Relaxed structures: ScAlO3

Hydrostatic pressure was applied to ScAlO3. The atoms and the lattice relaxed at each pressure.

ScAlO3 (R-3c), at 5 GPa, relaxed in PBEsol:
{"group": "R-3c", "cell": {"a": 5.087, "c": 12.291}, "sites": [["Al", "6b", 0, 0, 0], ["O", "18e", 0, 0.3961, 0.25], ["Sc", "6a", 0, 0, 0.25]]}

ScAlO3 (R-3c), at 10 GPa, relaxed in PBEsol:
{"group": "R-3c", "cell": {"a": 5.059, "c": 12.165}, "sites": [["Al", "6b", 0, 0, 0], ["O", "18e", 0, 0.397, 0.25], ["Sc", "6a", 0, 0, 0.25]]}

ScAlO3 (R-3c), at 15 GPa, relaxed in PBEsol:
{"group": "R-3c", "cell": {"a": 5.032, "c": 12.051}, "sites": [["Al", "6b", 0, 0, 0], ["O", "18e", 0, 0.3977, 0.25], ["Sc", "6a", 0, 0, 0.25]]}

ScAlO3 (R-3c), at 20 GPa, relaxed in PBEsol:
{"group": "R-3c", "cell": {"a": 5.008, "c": 11.947}, "sites": [["Al", "6b", 0, 0, 0], ["O", "18e", 0, 0.3984, 0.25], ["Sc", "6a", 0, 0, 0.25]]}
